Computed properties of ReIrLi2N6 (R-3)

ReIrLi2N6 was derived from ReIrAg2N6 (R-3; itself made from LiOsO3 by substitution) by replacing Ag by Li.

Method
The geometry is from PBEsol (Quantum ESPRESSO, 50 Ry cutoff) under symmetry constraints. Values from the machine-learned potential PET-OMAD-S follow a separate relaxation.

Computing times, on virtual CPUs of a shared server
Method | k-points | One run
PBEsol (Quantum ESPRESSO) | 7×7×7 | 96 s on 6 CPUs
PET-OMAD-S | n/a | under 1 s on 1 CPU
One run is the wall time to compute the 10-atom cell from scratch, at fixed geometry with those k-points, plus any analysis of its bands, orbitals and charges, which differs between methods.

A machine-learned potential finds that this structure, once disturbed, distorts and gains at least 484 meV per atom. The density of states is a broadened average over interpolated bands, and can be 20% or more from the value at the Fermi level itself.

Structure
The crystal is trigonal, R-3 (No. 148, hexagonal axes), with a = 5.217 Å, c = 12.844 Å. Its sites are N 18f (0.3902, 0.0027, 0.2487); Li 6c (0, 0, 0.2256); Re 3b (0, 0, 1/2); Ir 3a (0, 0, 0).

Properties
Method | Formation energy (eV/atom) | Volume per atom (Å³) | Density of states at E_F (states/eV per atom)
PBEsol | 0.421 | 10.09 | 0.48
PET-OMAD-S | 0.411 | 10.22 | n/a

It has no band gap in PBEsol, and the states at the Fermi level are mainly N p. Local-orbital optB88-vdW in the program SIESTA disagrees on the formation energy, giving 0.072 eV/atom.

Stability
At 0 K, PET-OMAD-S finds it unstable, with imaginary vibration at the zone centre (down to 200i cm⁻¹). In PBEsol it is unstable against its elements.